Relaxed structures: In5GaTe3Se3

Sheets with different numbers of (001) layers were taken from layered In5GaTe3Se3, stacked as in the bulk. Indices refer to the conventional cell of the ordered crystal (Cm). Each sheet stands free in vacuum, and its atoms and in-plane lattice relaxed.

In5GaTe3Se3 (Cm), relaxed in PBE+D3(BJ) (VASP):
{"group": "Cm", "cell": {"a": 7.184, "b": 12.37, "c": 8.793, "beta": 104.9}, "sites": [["Ga", "2a", 0.4856, 0.5, 0.9978], ["In", "2a", 0.4016, 0.5, 0.6869], ["In", "4b", 0.0024, 0.329, 0.9972], ["In", "4b", 0.3913, 0.1632, 0.6702], ["Se", "2a", 0.1743, 0, 0.531], ["Se", "4b", 0.3829, 0.3427, 0.1363], ["Te", "2a", 0.3598, 0, 0.1576], ["Te", "4b", 0.1763, 0.3353, 0.5001]]}

A sheet of In5GaTe3Se3 (Cm), 1 layer, relaxed in r2SCAN+D3(BJ) (VASP):
12
Lattice="7.1245 -0.0061 0 -3.5377 6.1841 0 0 0 18.5724" pbc="T T F"
Te 2.465 4.245 6.482
Se 2.256 0.018 6.709
Se -1.103 1.969 6.709
Ga 0.042 0.073 7.835
In 3.605 2.02 7.87
In -0.033 4.133 7.87
In 3.582 6.171 10.473
In 3.562 2.109 10.64
In 0.066 4.139 10.64
Se 2.429 4.184 11.792
Te 2.337 0.018 12.071
Te -1.143 2.038 12.071

A sheet of In5GaTe3Se3 (Cm), 1 layer, relaxed in PBE+D3(BJ) (VASP):
12
Lattice="7.1385 -0.0068 0 -3.5452 6.1959 0 0 0 18.5724" pbc="T T F"
Te 2.469 4.252 6.457
Se 2.263 0.018 6.678
Se -1.106 1.974 6.678
Ga 0.042 0.072 7.832
In 3.612 2.026 7.866
In -0.032 4.141 7.866
In 3.588 6.181 10.477
In 3.568 2.112 10.645
In 0.065 4.146 10.645
Se 2.434 4.193 11.826
Te 2.339 0.017 12.096
Te -1.145 2.04 12.096

A sheet of In5GaTe3Se3 (Cm), 2 layers, relaxed in r2SCAN+D3(BJ) (VASP):
24
Lattice="7.1282 -0.0036 0 -3.5373 6.1885 0 0 0 27.0418" pbc="T T F"
Te 2.471 4.256 6.356
Se 2.26 0.022 6.605
Se -1.102 1.973 6.605
Ga 0.041 0.07 7.724
In 3.604 2.035 7.755
In -0.02 4.139 7.755
In 3.583 6.171 10.36
In 3.553 2.125 10.525
In 0.083 4.139 10.525
Se 2.436 4.196 11.699
Te 2.346 0.014 11.939
Te -1.151 2.044 11.939
Te 1.341 2.309 15.105
Se 4.895 0.008 15.279
Se -2.42 4.255 15.279
In 2.482 0.057 16.447
In -1.181 2.183 16.447
Ga 2.509 4.321 16.434
In 2.46 4.237 19.068
In 2.435 0.148 19.218
In -1.079 2.188 19.218
Se 1.296 2.232 20.35
Te 4.848 0.089 20.663
Te -2.327 4.254 20.663

A sheet of In5GaTe3Se3 (Cm), 2 layers, relaxed in PBE+D3(BJ) (VASP):
24
Lattice="7.1443 -0.003 0 -3.5449 6.2028 0 0 0 27.0418" pbc="T T F"
Te 2.478 4.269 6.425
Se 2.268 0.022 6.673
Se -1.105 1.98 6.673
Ga 0.041 0.07 7.817
In 3.611 2.044 7.847
In -0.015 4.149 7.847
In 3.591 6.185 10.462
In 3.557 2.134 10.624
In 0.089 4.147 10.624
Se 2.444 4.21 11.832
Te 2.353 0.012 12.054
Te -1.156 2.049 12.054
Te 1.343 2.313 14.994
Se 4.904 0.007 15.15
Se -2.426 4.262 15.15
In 2.488 0.051 16.346
In -1.189 2.186 16.346
Ga 2.515 4.332 16.338
In 2.468 4.25 18.978
In 2.443 0.145 19.126
In -1.085 2.194 19.126
Se 1.299 2.238 20.281
Te 4.86 0.089 20.596
Te -2.332 4.265 20.596
